Relaxed structures: Ba4Sb2O

In Ba4Sb2O, every Ba atom was replaced by Ca or Sr. Each began in the structure of Ba4Sb2O, and the atoms and the lattice relaxed within its symmetry.

Ba4Sb2O (I4/mmm), relaxed in PBE (VASP):
{"group": "I4/mmm", "cell": {"a": 5.285, "c": 18.421}, "sites": [["Ba", "4c", 0, 0.5, 0], ["Ba", "4e", 0, 0, 0.3286], ["O", "2b", 0, 0, 0.5], ["Sb", "4e", 0, 0, 0.1376]]}

Ba4Sb2O (I4/mmm), relaxed in SCAN (VASP):
{"group": "I4/mmm", "cell": {"a": 5.268, "c": 18.331}, "sites": [["Ba", "4c", 0, 0.5, 0], ["Ba", "4e", 0, 0, 0.3292], ["O", "2b", 0, 0, 0.5], ["Sb", "4e", 0, 0, 0.1376]]}

Sr4Sb2O (I4/mmm), relaxed in SCAN (VASP):
{"group": "I4/mmm", "cell": {"a": 4.983, "c": 17.276}, "sites": [["O", "2b", 0, 0, 0.5], ["Sb", "4e", 0, 0, 0.1379], ["Sr", "4c", 0, 0.5, 0], ["Sr", "4e", 0, 0, 0.332]]}

Sr4Sb2O (I4/mmm), held on the lattice of Ba4Sb2O, relaxed in PBE (VASP):
{"group": "I4/mmm", "cell": {"a": 5.285, "c": 18.421}, "sites": [["O", "2b", 0, 0, 0.5], ["Sb", "4e", 0, 0, 0.1353], ["Sr", "4c", 0, 0.5, 0], ["Sr", "4e", 0, 0, 0.3334]]}
